Relaxed structures: ScTaInC

The Sc and Ta atoms of ScTaInC were arranged in different patterns on the sites that they share. All patterns used one cell of 16 atoms with 8 of these sites, and the atoms and the lattice relaxed.

ScTaInC (P3m1), P3m1 order with 33% unlike pairs, relaxed in PBEsol (VASP):
{"group": "P3m1", "cell": {"a": 3.204, "c": 29.324}, "sites": [["C", "1a", 0, 0, 0.1323], ["C", "1a", 0, 0, 0.3714], ["C", "1a", 0, 0, 0.6208], ["C", "1a", 0, 0, 0.8704], ["In", "1b", "1/3", "2/3", 0.2518], ["In", "1b", "1/3", "2/3", 0.7501], ["In", "1c", "2/3", "1/3", 0.0014], ["In", "1c", "2/3", "1/3", 0.5004], ["Sc", "1b", "1/3", "2/3", 0.0885], ["Sc", "1b", "1/3", "2/3", 0.415], ["Sc", "1b", "1/3", "2/3", 0.9145], ["Sc", "1c", "2/3", "1/3", 0.6647], ["Ta", "1b", "1/3", "2/3", 0.5827], ["Ta", "1c", "2/3", "1/3", 0.1707], ["Ta", "1c", "2/3", "1/3", 0.3329], ["Ta", "1c", "2/3", "1/3", 0.8324]]}

ScTaInC (P3m1), P3m1 order with 17% unlike pairs, relaxed in PBEsol (VASP):
{"group": "P3m1", "cell": {"a": 3.211, "c": 29.367}, "sites": [["C", "1a", 0, 0, 0.1163], ["C", "1a", 0, 0, 0.3779], ["C", "1a", 0, 0, 0.628], ["C", "1a", 0, 0, 0.8779], ["In", "1b", "1/3", "2/3", 0.2473], ["In", "1b", "1/3", "2/3", 0.7493], ["In", "1c", "2/3", "1/3", 0.5064], ["In", "1c", "2/3", "1/3", 0.9972], ["Sc", "1b", "1/3", "2/3", 0.4196], ["Sc", "1c", "2/3", "1/3", 0.16], ["Sc", "1c", "2/3", "1/3", 0.3353], ["Sc", "1c", "2/3", "1/3", 0.8344], ["Ta", "1b", "1/3", "2/3", 0.078], ["Ta", "1b", "1/3", "2/3", 0.5885], ["Ta", "1b", "1/3", "2/3", 0.9163], ["Ta", "1c", "2/3", "1/3", 0.6675]]}

ScTaInC (P-3m1), P3m1 order with 0% unlike pairs, relaxed in PBEsol (VASP):
{"group": "P-3m1", "cell": {"a": 3.225, "c": 14.66}, "sites": [["C", "1a", 0, 0, 0], ["C", "1b", 0, 0, 0.5], ["In", "2d", "1/3", "2/3", 0.2574], ["Sc", "2d", "1/3", "2/3", 0.9159], ["Ta", "2d", "1/3", "2/3", 0.5785]]}
